Computed properties of BaSrHgSn (F-43m)

The starting structure is a calculated one from the Alexandria database (agm001338437).

PBEsol: plane-wave DFT (GPAW), gave the structure
HSE06: hybrid DFT (VASP), relaxed for itself
MACE-MPA-0: machine-learned potential, relaxed for itself
r2SCAN: meta-GGA DFT (GPAW), relaxed for itself

Computing times, on virtual CPUs of a shared Intel Xeon server
Method | k-points | One run
PBEsol (GPAW) | 6×6×6 | 51 s on 2 CPUs
r2SCAN (GPAW) | 6×6×6 | 99 s on 2 CPUs
r2SCAN0 (VASP) | 3×3×3 | not given
HSE06 (VASP) | 3×3×3 | not given
MACE-MPA-0 | n/a | under 1 s on 1 CPU
One run is the wall time to compute the 4-atom cell from scratch, at fixed geometry with those k-points, plus any analysis of its bands, orbitals and charges, which differs between methods. Semilocal runs correct the energies, forces and stresses of r2SCAN0 (VASP) and HSE06 (VASP) for a coarse k-mesh, and a single run's time leaves them out.

Spin-orbit coupling is left out of the properties listed below, though the crystal holds Hg. The HSE06 k-mesh is coarse, which can put its gap about 0.1 eV off.

Band gap (eV): PBEsol gives 0.06, HSE06 gives 0.42, r2SCAN gives 0.29
Formation energy (eV/atom): PBEsol gives −0.671, HSE06 gives −0.697, MACE-MPA-0 gives −0.632, r2SCAN gives −0.730
Volume per atom (Å³): PBEsol gives 33.68, HSE06 gives 35.53, MACE-MPA-0 gives 35.49, r2SCAN gives 35.40
Bulk modulus (GPa): PBEsol gives 32, MACE-MPA-0 gives 26, r2SCAN gives 31
Harmonic-mean electron mass (m_e): HSE06 gives 0.114
Harmonic-mean hole mass (m_e): HSE06 gives 0.33
Shear modulus (GPa): PBEsol gives 21, MACE-MPA-0 gives 18, r2SCAN gives 21
Debye temperature from elasticity (K): PBEsol gives 181, MACE-MPA-0 gives 167, r2SCAN gives 181

r2SCAN0 typically makes a semiconductor's gap 0.7 eV too wide. The hybrid r2SCAN0 in the program VASP disagrees on the band gap, giving 1.26 eV.

At 0 K, PBEsol finds no imaginary vibration at the zone centre.

The crystal is cubic (F-43m). Its primitive cell in fractional coordinates:
a, b, c = 5.754, 5.754, 5.754 Å; α, β, γ = 60°, 60°, 60°
Sr 0.5 0.5 0.5
Sn 0.25 0.25 0.25
Ba 0 0 0
Hg 0.75 0.75 0.75